Computed properties of Cr3Hf4 (I4/mmm)

This crystal was built from Cr3Mn4 (I4/mmm) by replacing Mn by Hf.

The geometry is from r2SCAN (VASP, 500 eV cutoff) under symmetry constraints. Single-point runs followed with optPBE-vdW (VASP). Values from PBEsol (VASP) and the machine-learned potential PET-OMat-S follow a separate relaxation.

Computing times, on virtual CPUs of a shared AMD EPYC server
Method | k-points | One run
r2SCAN (VASP) | 12×12×12 | 18 min on 16 CPUs
PBEsol (VASP) | 12×12×12 | 4.5 min on 16 CPUs
optPBE-vdW (VASP) | 12×12×12 | 9.7 min on 8 CPUs
PET-OMat-S | n/a | under 1 s on 1 CPU
One run is the wall time to compute the 7-atom cell from scratch, at fixed geometry with those k-points, plus any analysis of its bands, orbitals and charges, which differs between methods.

r2SCAN tends to overstate a metal's moments. optPBE-vdW is a nonlocal van der Waals functional whose exchange was fitted to molecular dimers. The density of states is a broadened average over interpolated bands, and can be 20% or more from the value at the Fermi level itself. The spins were started parallel, and another order may lie lower.

The crystal is tetragonal, I4/mmm (No. 139), with a = 3.082 Å, c = 25.817 Å. Its sites are Cr 2a (0, 0, 0), 4e (0, 0, 0.2728); Hf 4e (0, 0, 0.1573), 4e (0, 0, 0.4291).

Property | r2SCAN | PBEsol | PET-OMat-S | optPBE-vdW
Formation energy (eV/atom) | 0.261 | 0.179 | 0.174 | n/a
Spin moment per atom (μB) | 0.49 | 0.21 | n/a | 0.37
Volume per atom (Å³) | 17.51 | 16.67 | 17.52 | n/a
Bulk modulus (GPa) | n/a | n/a | 89 | n/a
Density of states at E_F (states/eV per atom) | 1.05 | 1.32 | n/a | 1.25

It has no band gap in r2SCAN, and the states at the Fermi level are mainly Cr d and Hf d.

At 0 K, PET-OMat-S finds no imaginary vibration in a supercell of 28 atoms. In r2SCAN it is unstable against its elements.